Relaxed structures: BaLa2FeS5

One point defect at a time was put into BaLa2FeS5: Fe vacancy; Ba vacancy; La vacancy. The perfect cell has 36 atoms. Its lattice was held, and the atoms relaxed.

BaLa2FeS5 (I4/mcm), spin-polarized, relaxed in r2SCAN:
{"group": "I4/mcm", "cell": {"a": 8.012, "c": 13.515}, "sites": [["Ba", "4a", 0, 0, 0.25], ["Fe", "4b", 0, 0.5, 0.25], ["La", "8h", 0.1625, 0.3375, 0], ["S", "4c", 0, 0, 0], ["S", "16l", 0.1487, 0.3513, 0.3624]]}

BaLa2FeS5 (started in I4/mcm), spin-polarized, relaxed in PBEsol (doubtful: it relaxed to a cell whose proportions differ from the given one's by over 8%):
{"group": "Fmmm", "cell": {"a": 11.136, "b": 11.136, "c": 13.21}, "sites": [["Ba", "8f", 0.25, 0.25, 0.25], ["Fe", "8i", 0, 0, 0.2499], ["La", "8g", 0.1607, 0, 0], ["La", "8h", 0, 0.1606, 0.5], ["S", "8e", 0.25, 0.25, 0], ["S", "16m", 0, 0.1498, 0.1387], ["S", "16n", 0.1498, 0, 0.3613]]}

BaLa2FeS5 (started in I4/mcm), spin-polarized, relaxed in r2SCAN+rVV10:
{"group": "Fmmm", "cell": {"a": 11.27, "b": 11.27, "c": 13.442}, "sites": [["Ba", "8f", 0.25, 0.25, 0.25], ["Fe", "8i", 0, 0, 0.25], ["La", "8g", 0.1616, 0, 0], ["La", "8h", 0, 0.1616, 0.5], ["S", "8e", 0.25, 0.25, 0], ["S", "16m", 0, 0.1496, 0.1381], ["S", "16n", 0.1496, 0, 0.3619]]}

A neutral Fe vacancy in BaLa2FeS5 (I4/mcm), 36-atom cell, spin-polarized, relaxed in r2SCAN:
{"group": "Amm2", "cell": {"a": 11.33, "b": 11.33, "c": 13.515}, "sites": [["Ba", "8f", 0.2609, 0.2378, 0.5005], ["Fe", "2a", 0, 0, 0.4985], ["Fe", "2a", 0, 0, 0.9984], ["Fe", "2b", 0.5, 0, 0.0012], ["La", "4c", 0.1648, 0, 0.2525], ["La", "4c", 0.3406, 0, 0.744], ["La", "4d", 0, 0.1627, 0.7499], ["La", "4e", 0.5, 0.1606, 0.2536], ["S", "4c", 0.146, 0, 0.6126], ["S", "4c", 0.1482, 0, 0.8872], ["S", "4c", 0.3497, 0, 0.1068], ["S", "4c", 0.3514, 0, 0.3812], ["S", "4d", 0, 0.148, 0.3886], ["S", "4d", 0, 0.1498, 0.1077], ["S", "4e", 0.5, 0.1482, 0.6225], ["S", "4e", 0.5, 0.1493, 0.8937], ["S", "8f", 0.2469, 0.2488, 0.7499]]}

A neutral Fe vacancy in BaLa2FeS5 (I4/mcm), 36-atom cell, spin-polarized, relaxed in PBEsol (doubtful: it relaxed to a cell whose proportions differ from the given one's by over 8%):
{"group": "Amm2", "cell": {"a": 11.136, "b": 11.136, "c": 13.21}, "sites": [["Ba", "8f", 0.2597, 0.2397, 0.5003], ["Fe", "2a", 0, 0, 0.4993], ["Fe", "2a", 0, 0, 0.9991], ["Fe", "2b", 0.5, 0, 0.0005], ["La", "4c", 0.1623, 0, 0.2524], ["La", "4c", 0.3424, 0, 0.7451], ["La", "4d", 0, 0.1612, 0.7505], ["La", "4e", 0.5, 0.1584, 0.2521], ["S", "4c", 0.1481, 0, 0.6107], ["S", "4c", 0.15, 0, 0.8884], ["S", "4c", 0.3481, 0, 0.1066], ["S", "4c", 0.3515, 0, 0.383], ["S", "4d", 0, 0.15, 0.3906], ["S", "4d", 0, 0.1511, 0.1082], ["S", "4e", 0.5, 0.1481, 0.6195], ["S", "4e", 0.5, 0.1507, 0.8929], ["S", "8f", 0.2471, 0.2488, 0.75]]}

A neutral Fe vacancy in BaLa2FeS5 (I4/mcm), 36-atom cell, spin-polarized, relaxed in r2SCAN+rVV10:
{"group": "Amm2", "cell": {"a": 11.27, "b": 11.27, "c": 13.442}, "sites": [["Ba", "8f", 0.2602, 0.2387, 0.5004], ["Fe", "2a", 0, 0, 0.4987], ["Fe", "2a", 0, 0, 0.9984], ["Fe", "2b", 0.5, 0, 0.0011], ["La", "4c", 0.164, 0, 0.2531], ["La", "4c", 0.3415, 0, 0.7437], ["La", "4d", 0, 0.1619, 0.7498], ["La", "4e", 0.5, 0.1599, 0.2533], ["S", "4c", 0.1468, 0, 0.6124], ["S", "4c", 0.1495, 0, 0.888], ["S", "4c", 0.3488, 0, 0.1067], ["S", "4c", 0.3512, 0, 0.3826], ["S", "4d", 0, 0.1491, 0.3891], ["S", "4d", 0, 0.1507, 0.1074], ["S", "4e", 0.5, 0.1488, 0.6206], ["S", "4e", 0.5, 0.1498, 0.8934], ["S", "8f", 0.2471, 0.2488, 0.7499]]}

A neutral Ba vacancy in BaLa2FeS5 (I4/mcm), 36-atom cell, spin-polarized, relaxed in r2SCAN:
{"group": "C222", "cell": {"a": 11.33, "b": 13.515, "c": 11.33}, "sites": [["Ba", "2b", 0, 0.5, 0], ["Ba", "2c", 0, 0.5, 0.5], ["Ba", "2d", 0, 0, 0.5], ["Fe", "8l", 0.2498, 0.0003, 0.7528], ["La", "4k", 0.25, 0.25, 0.5858], ["La", "4k", 0.25, 0.25, 0.9147], ["La", "8l", 0.0868, 0.246, 0.2451], ["S", "4g", 0, 0.2543, 0], ["S", "4h", 0, 0.2518, 0.5], ["S", "8l", 0.1003, 0.3895, 0.7491], ["S", "8l", 0.1064, 0.1142, 0.7423], ["S", "8l", 0.2433, 0.3858, 0.104], ["S", "8l", 0.2498, 0.1115, 0.3964]]}

A neutral Ba vacancy in BaLa2FeS5 (I4/mcm), 36-atom cell, spin-polarized, relaxed in PBEsol (doubtful: it relaxed to a cell whose proportions differ from the given one's by over 8%):
{"group": "C222", "cell": {"a": 11.136, "b": 13.21, "c": 11.136}, "sites": [["Ba", "2b", 0, 0.5, 0], ["Ba", "2c", 0, 0.5, 0.5], ["Ba", "2d", 0, 0, 0.5], ["Fe", "8l", 0.2483, 0.4999, 0.7518], ["La", "4k", 0.25, 0.25, 0.5884], ["La", "4k", 0.25, 0.25, 0.9125], ["La", "8l", 0.0882, 0.2451, 0.2459], ["S", "4g", 0, 0.2529, 0], ["S", "4h", 0, 0.2505, 0.5], ["S", "8l", 0.0981, 0.3895, 0.7489], ["S", "8l", 0.1049, 0.1118, 0.7436], ["S", "8l", 0.2431, 0.3878, 0.1022], ["S", "8l", 0.2487, 0.3898, 0.3989]]}

A neutral Ba vacancy in BaLa2FeS5 (I4/mcm), 36-atom cell, spin-polarized, relaxed in r2SCAN+rVV10:
{"group": "C222", "cell": {"a": 11.27, "b": 13.442, "c": 11.27}, "sites": [["Ba", "2b", 0, 0.5, 0], ["Ba", "2c", 0, 0.5, 0.5], ["Ba", "2d", 0, 0, 0.5], ["Fe", "8l", 0.2499, 0.0002, 0.7529], ["La", "4k", 0.25, 0.25, 0.5867], ["La", "4k", 0.25, 0.25, 0.9136], ["La", "8l", 0.0877, 0.2459, 0.2452], ["S", "4g", 0, 0.2539, 0], ["S", "4h", 0, 0.2515, 0.5], ["S", "8l", 0.0995, 0.3897, 0.7489], ["S", "8l", 0.1052, 0.1134, 0.743], ["S", "8l", 0.2438, 0.3866, 0.1026], ["S", "8l", 0.2498, 0.3889, 0.3973]]}

A neutral La vacancy in BaLa2FeS5 (I4/mcm), 36-atom cell, spin-polarized, relaxed in r2SCAN:
{"group": "Cmm2", "cell": {"a": 11.33, "b": 13.515, "c": 11.33}, "sites": [["Ba", "4c", 0.25, 0.25, 0.0012], ["Ba", "4c", 0.25, 0.25, 0.5022], ["Fe", "4e", 0, 0.2454, 0.2491], ["Fe", "4e", 0, 0.2471, 0.7499], ["La", "2a", 0, 0, 0.8924], ["La", "2b", 0, 0.5, 0.0844], ["La", "2b", 0, 0.5, 0.4112], ["La", "4d", 0.1616, 0, 0.257], ["La", "4d", 0.1669, 0.5, 0.7453], ["S", "4d", 0.2376, 0.5, 0.4974], ["S", "4d", 0.2499, 0.5, 0.0008], ["S", "4e", 0, 0.1363, 0.0985], ["S", "4e", 0, 0.1375, 0.3966], ["S", "4e", 0, 0.3583, 0.6022], ["S", "4e", 0, 0.3624, 0.8955], ["S", "8f", 0.1471, 0.3598, 0.2469], ["S", "8f", 0.1537, 0.1453, 0.7609]]}

A neutral La vacancy in BaLa2FeS5 (I4/mcm), 36-atom cell, spin-polarized, relaxed in PBEsol (doubtful: it relaxed to a cell whose proportions differ from the given one's by over 8%):
{"group": "Cmm2", "cell": {"a": 11.136, "b": 13.21, "c": 11.136}, "sites": [["Ba", "4c", 0.25, 0.25, 0.0016], ["Ba", "4c", 0.25, 0.25, 0.5019], ["Fe", "4e", 0, 0.2449, 0.2497], ["Fe", "4e", 0, 0.2473, 0.7499], ["La", "2a", 0, 0, 0.8895], ["La", "2b", 0, 0.5, 0.087], ["La", "2b", 0, 0.5, 0.4096], ["La", "4d", 0.1598, 0, 0.2559], ["La", "4d", 0.1643, 0.5, 0.7461], ["S", "4d", 0.2396, 0.5, 0.4978], ["S", "4d", 0.2493, 0, 0.0007], ["S", "4e", 0, 0.1366, 0.0969], ["S", "4e", 0, 0.1373, 0.3995], ["S", "4e", 0, 0.3579, 0.6005], ["S", "4e", 0, 0.3615, 0.8976], ["S", "8f", 0.1484, 0.3591, 0.2475], ["S", "8f", 0.1553, 0.146, 0.7596]]}

A neutral La vacancy in BaLa2FeS5 (I4/mcm), 36-atom cell, spin-polarized, relaxed in r2SCAN+rVV10:
{"group": "Cmm2", "cell": {"a": 11.27, "b": 13.442, "c": 11.27}, "sites": [["Ba", "4c", 0.25, 0.25, 0.0013], ["Ba", "4c", 0.25, 0.25, 0.502], ["Fe", "4e", 0, 0.2451, 0.25], ["Fe", "4e", 0, 0.2471, 0.7494], ["La", "2a", 0, 0, 0.8911], ["La", "2b", 0, 0.5, 0.0853], ["La", "2b", 0, 0.5, 0.4104], ["La", "4d", 0.1608, 0, 0.2571], ["La", "4d", 0.1659, 0.5, 0.7454], ["S", "4d", 0.2385, 0.5, 0.4976], ["S", "4d", 0.2499, 0, 0.0008], ["S", "4e", 0, 0.1365, 0.098], ["S", "4e", 0, 0.1373, 0.3988], ["S", "4e", 0, 0.3582, 0.6012], ["S", "4e", 0, 0.3617, 0.8965], ["S", "8f", 0.1479, 0.3594, 0.2472], ["S", "8f", 0.1544, 0.1453, 0.7598]]}
